Crystal record: BaRh2GaAs (I4mm)

The starting structure is a calculated one from the Open Quantum Materials Database.

How was it computed?
We optimised the atoms and lattice with plane-wave r2SCAN in our DFT code, keeping the symmetry. For comparison we relaxed it with the hybrid HSE06 (our DFT code) and PBEsol (our DFT code).

Computing times, on virtual CPUs of a shared AMD EPYC server
Method | k-points | One run
r2SCAN (our DFT code) | 10×10×10 | 97 s on 1 CPU
r2SCAN (VASP) | 10×10×10 | not given
PBEsol (our DFT code) | 10×10×10 | 68 s on 1 CPU
MS-PBEl (VASP) | 10×10×10 | not given
LAK (VASP) | 10×10×10 | not given
HSE06 (our DFT code) | 8×8×8 | 62 s on 6 CPUs
PBEsol+DMFT (w2dynamics) | 8×8×8 | not given
One run is the wall time to compute the 5-atom cell from scratch, at fixed geometry with those k-points, plus any analysis of its bands, orbitals and charges, which differs between methods. DMFT's k-points and times are for primitive cells, which can have fewer atoms, and one run covers its bands and all the iterations of its loop.

HSE06 tends to make a metal's bands too wide and its moments too large, so a GGA is often nearer to measurement. The density of states is a broadened average over interpolated bands, and can be 20% or more from the value at the Fermi level itself. The k-mesh alone can make changes of about 3% in the density of states, so its trend here is hardly resolved.

What does the calculation predict?
Property | Method and value
Formation energy (eV/atom) | r2SCAN gives −0.879, HSE06 gives −0.960, PBEsol gives −0.781
Volume per atom (Å³) | r2SCAN gives 21.36, HSE06 gives 21.14, PBEsol gives 20.43
Bulk modulus (GPa) | HSE06 gives 68, PBEsol gives 72
Density of states at E_F (states/eV per atom) | r2SCAN gives 0.27, HSE06 gives 0.20, PBEsol gives 0.30
Shear modulus (GPa) | HSE06 gives 44, PBEsol gives 44

It has no band gap in r2SCAN. It has none in HSE06 either. The machine-learned potential SevenNet-0 disagrees on the shear modulus, giving 18 GPa. Dynamical mean-field theory (PBEsol+DMFT in w2dynamics; U = 4.5 eV and J = 0.67 eV on Rh d; a static U of 2 eV on As p) describes the paramagnet at 600 K. Such results depend on U and J, and some true Mott insulators stay metals. The paramagnet is a Fermi liquid. It has a mass enhancement of 1.1 and no large unscreened d moment.

What is known of its stability?
At 0 K, r2SCAN finds no imaginary vibration at the zone centre.

Where are the atoms?
The crystal is tetragonal (I4mm). Its primitive cell in JSON:
{"lattice_angstrom": [[0.0, 0.0, 4.201], [0.0, -4.201, 0.0], [6.0501, 2.1005, 2.1005]], "species": ["Ga", "As", "Rh", "Rh", "Ba"], "fractional": [[0.3466, 0.6534, 0.3069], [0.6419, 0.3581, 0.7162], [0.7416, 0.7584, 0.5169], [0.2416, 0.2584, 0.5169], [0.001, 0.999, 0.998]]}